BaAg2SiS2Te2 (Fmm2)

The starting structure is a calculated one from the Open Quantum Materials Database.

Structure relaxed by HSE06 in the program VASP. Relaxed separately: r2SCAN (VASP) and the machine-learned potential PET-OMAD-S.

Computing times, on virtual CPUs of a shared Intel Xeon server
Method | k-points | One run
HSE06 (VASP) | 3×3×3 | not given
r2SCAN (VASP) | 4×4×4 | not given
LAK (VASP) | 4×4×4 | not given
TASK (GPAW) | 4×4×4 | 4.5 min on 2 CPUs
r2SCAN0 (VASP) | 3×3×3 | not given
G0W0@r2SCAN (VASP) | 2×2×2 | not given
evGW0@r2SCAN (VASP) | 2×2×2 | not given
PET-OMAD-S | n/a | under 1 s on 1 CPU
One run is the wall time to compute the 8-atom cell from scratch, at fixed geometry with those k-points, plus any analysis of its bands, orbitals and charges, which differs between methods. Semilocal runs correct the energies, forces and stresses of HSE06 (VASP) for a coarse k-mesh, and a single run's time leaves them out.

A machine-learned potential finds that this structure, once disturbed, distorts and gains at least 9 meV per atom. Spin-orbit coupling is left out of the properties listed below, though the crystal holds Te. The formation energy's elemental references include the S8 molecule. The HSE06 k-mesh is coarse, which can put its gap about 0.05 eV off.

Band gap (eV): HSE06 gives 1.79, r2SCAN gives 1.26
Formation energy (eV/atom): HSE06 gives −0.821, r2SCAN gives −0.826, PET-OMAD-S gives −0.661
Volume per atom (Å³): HSE06 gives 27.85, r2SCAN gives 27.66, PET-OMAD-S gives 26.46
Harmonic-mean electron mass (m_e): HSE06 gives 0.201, r2SCAN gives 0.202

In HSE06 the gap is indirect; the conduction edge is mainly Ag s and Te s. The self-consistent evGW0@r2SCAN in the program VASP gives a band gap of 1.94 eV. r2SCAN0 typically makes a semiconductor's gap 0.7 eV too wide. The hybrid r2SCAN0 in the program VASP disagrees on the band gap, giving 2.75 eV. PBEsol in the program VASP disagrees on the band gap, giving 0.62 eV.

At 0 K, PET-OMAD-S finds it unstable, with imaginary vibration at the zone centre (down to 39i cm⁻¹).

Orthorhombic, Fmm2 (No. 42), with a = 9.869 Å, b = 10.705 Å, c = 8.435 Å
Si 4a (0, 0, 0.701)
S 8d (0.320, 0, 0.067)
Ag 8b (1/4, 1/4, 0.497)
Te 8c (0, 0.3096, 0.376)
Ba 4a (0, 0, 0.233)